Relaxed structures: MnCo7

One point defect at a time was put into MnCo7: Mn vacancy; Co vacancy (site 4 of 4). The perfect cell has 32 atoms. Its lattice was held, and the atoms relaxed.

MnCo7 (P4/mmm), spin-polarized, relaxed in r2SCAN (doubtful):
{"group": "P4/mmm", "cell": {"a": 3.537, "c": 7.167}, "sites": [["Co", "1a", 0, 0, 0], ["Co", "1c", 0.5, 0.5, 0], ["Co", "1d", 0.5, 0.5, 0.5], ["Co", "4i", 0, 0.5, 0.2388], ["Mn", "1b", 0, 0, 0.5]]}

A neutral Mn vacancy in MnCo7 (P4/mmm), 32-atom cell, spin-polarized, relaxed in PBEsol (doubtful):
{"group": "I4/mmm", "cell": {"a": 6.919, "c": 13.824}, "sites": [["Co", "4d", 0, 0.5, 0.25], ["Co", "4e", 0, 0, 0.249], ["Co", "8f", 0.25, 0.25, 0.25], ["Co", "8h", 0.2476, 0.2476, 0], ["Co", "16n", 0, 0.2468, 0.1241], ["Co", "16n", 0, 0.2496, 0.3749], ["Mn", "2b", 0, 0, 0.5], ["Mn", "4c", 0, 0.5, 0]]}

A neutral Mn vacancy in MnCo7 (P4/mmm), 32-atom cell, spin-polarized, relaxed in r2SCAN (doubtful):
{"group": "I4/mmm", "cell": {"a": 7.074, "c": 14.335}, "sites": [["Co", "4d", 0, 0.5, 0.25], ["Co", "4e", 0, 0, 0.2527], ["Co", "8f", 0.25, 0.25, 0.25], ["Co", "8h", 0.2368, 0.2368, 0], ["Co", "16n", 0, 0.2438, 0.13], ["Co", "16n", 0, 0.2519, 0.3715], ["Mn", "2b", 0, 0, 0.5], ["Mn", "4c", 0, 0.5, 0]]}

A neutral Co vacancy (site 4 of 4) in MnCo7 (P4/mmm), 32-atom cell, spin-polarized, relaxed in PBEsol:
{"group": "I4/mmm", "cell": {"a": 6.919, "c": 13.824}, "sites": [["Co", "2a", 0, 0, 0], ["Co", "4c", 0, 0.5, 0], ["Co", "4d", 0, 0.5, 0.25], ["Co", "4e", 0, 0, 0.2508], ["Co", "8f", 0.25, 0.25, 0.25], ["Co", "16n", 0, 0.2483, 0.3755], ["Co", "16n", 0, 0.2499, 0.1253], ["Mn", "8h", 0.2465, 0.2465, 0.5]]}

A neutral Co vacancy (site 4 of 4) in MnCo7 (P4/mmm), 32-atom cell, spin-polarized, relaxed in r2SCAN (doubtful):
{"group": "I4/mmm", "cell": {"a": 7.074, "c": 14.335}, "sites": [["Co", "2a", 0, 0, 0], ["Co", "4c", 0, 0.5, 0], ["Co", "4d", 0, 0.5, 0.25], ["Co", "4e", 0, 0, 0.2488], ["Co", "8f", 0.25, 0.25, 0.25], ["Co", "16n", 0, 0.2502, 0.3676], ["Co", "16n", 0, 0.2508, 0.1288], ["Mn", "8h", 0.2369, 0.2369, 0.5]]}
